Relaxed structures: BaPbTi2O6

One point defect at a time was put into BaPbTi2O6: Ti interstitial; Ba interstitial. The perfect cell has 30 atoms. Its lattice was held, and the atoms relaxed.

A neutral Ti interstitial in BaPbTi2O6 (I4mm), 30-atom cell, spin-polarized, relaxed in PBEsol (Quantum ESPRESSO):
{"group": "I4mm", "cell": {"a": 5.549, "c": 24.687}, "sites": [["Ba", "2a", 0, 0, 0.345], ["Ba", "2a", 0, 0, 0.6753], ["Ba", "2a", 0, 0, 0.9912], ["O", "4b", 0, 0.5, 0.0009], ["O", "4b", 0, 0.5, 0.1691], ["O", "4b", 0, 0.5, 0.3384], ["O", "8c", 0.2465, 0.2465, 0.0842], ["O", "8c", 0.2488, 0.2488, 0.9193], ["O", "8c", 0.2492, 0.2492, 0.2575], ["Pb", "2a", 0, 0, 0.2063], ["Pb", "2a", 0, 0, 0.5042], ["Pb", "2a", 0, 0, 0.8452], ["Ti", "2a", 0, 0, 0.1027], ["Ti", "4b", 0, 0.5, 0.093], ["Ti", "4b", 0, 0.5, 0.2637], ["Ti", "4b", 0, 0.5, 0.4244]]}

A neutral Ba interstitial in BaPbTi2O6 (I4mm), 30-atom cell, spin-polarized, relaxed in PBEsol (Quantum ESPRESSO):
{"group": "I4mm", "cell": {"a": 5.549, "c": 24.687}, "sites": [["Ba", "2a", 0, 0, 0.1204], ["Ba", "2a", 0, 0, 0.3534], ["Ba", "2a", 0, 0, 0.6689], ["Ba", "2a", 0, 0, 0.9942], ["O", "4b", 0, 0.5, 0.1574], ["O", "4b", 0, 0.5, 0.3426], ["O", "4b", 0, 0.5, 0.4983], ["O", "8c", 0.2347, 0.2347, 0.5723], ["O", "8c", 0.2402, 0.2402, 0.7652], ["O", "8c", 0.2454, 0.2454, 0.9192], ["Pb", "2a", 0, 0, 0.2279], ["Pb", "2a", 0, 0, 0.5066], ["Pb", "2a", 0, 0, 0.8484], ["Ti", "4b", 0, 0.5, 0.0797], ["Ti", "4b", 0, 0.5, 0.2706], ["Ti", "4b", 0, 0.5, 0.4245]]}
